Crystal record: ScAl3S4F4 (P3m1)

This crystal was built from GaSF (P3m1) by replacing 75% of the Ga by Al in an ordered pattern, then replacing Ga by Sc.

Method
The geometry is from HSE06+D3 (VASP, 520 eV cutoff) under symmetry constraints. Values from r2SCAN+D3(BJ) (our DFT code) and the machine-learned potential SevenNet-0+D3(BJ) follow a separate relaxation.

Computing times, on virtual CPUs of a shared AMD EPYC server
Method | k-points | One run
HSE06+D3 (VASP) | 3×2×2 | not given
r2SCAN+D3(BJ) (our DFT code) | 5×4×4 | 43 s on 1 CPU
r2SCAN+rVV10 (VASP) | 5×4×4 | not given
HSEsol (our DFT code) | 3×2×2 | 46 s on 1 CPU
SevenNet-0+D3(BJ) | n/a | under 1 s on 1 CPU
One run is the wall time to compute the 12-atom cell from scratch, at fixed geometry with those k-points, plus any analysis of its bands, orbitals and charges, which differs between methods. Semilocal runs correct the energies, forces and stresses of HSE06+D3 (VASP) and HSEsol (our DFT code) for a coarse k-mesh, and a single run's time leaves them out.

A machine-learned potential finds that this structure, once disturbed, distorts and gains at least 79 meV per atom. The formation energy's elemental references include the S8 molecule. HSE06+D3 (VASP): In tests on layered crystals, this functional mostly had a layer's own lattice within 1%, but put the layers 2 to 3% too far apart. The HSE06+D3 k-mesh is coarse, which can put its gap about 0.05 eV off.

Structure
The crystal is trigonal (P3m1). Its primitive cell in POSCAR format:
ScAl3S4F4
1.0
0 0 5.1729
7.4121 0 0
3.706 6.419 0
F S Al Sc
4 4 3 1
Direct
0.689 0.997 0.997
0.689 0.997 0.5061
0.689 0.5061 0.997
0.6138 0.5 0.5
0.1758 0.8461 0.327
0.1736 0.8333 0.8333
0.1758 0.327 0.327
0.1758 0.327 0.8461
0.0093 0.001 0.001
0.0093 0.001 0.498
0.0093 0.498 0.001
0.9662 0.5 0.5

Stability
At 0 K, rVV10 in our DFT code finds no imaginary vibration at the zone centre.

Properties
Property | Method and value
Band gap (eV) | HSE06+D3 gives 4.65, r2SCAN+D3(BJ) gives 3.69
Formation energy (eV/atom) | r2SCAN+D3(BJ) gives −2.352, SevenNet-0+D3(BJ) gives −2.062
Volume per atom (Å³) | HSE06+D3 gives 20.51, r2SCAN+D3(BJ) gives 19.94, SevenNet-0+D3(BJ) gives 20.82
Bulk modulus (GPa) | HSE06+D3 gives 26, r2SCAN+D3(BJ) gives 30, SevenNet-0+D3(BJ) gives 29

In HSE06+D3 the gap is indirect; the conduction edge is mainly Sc d.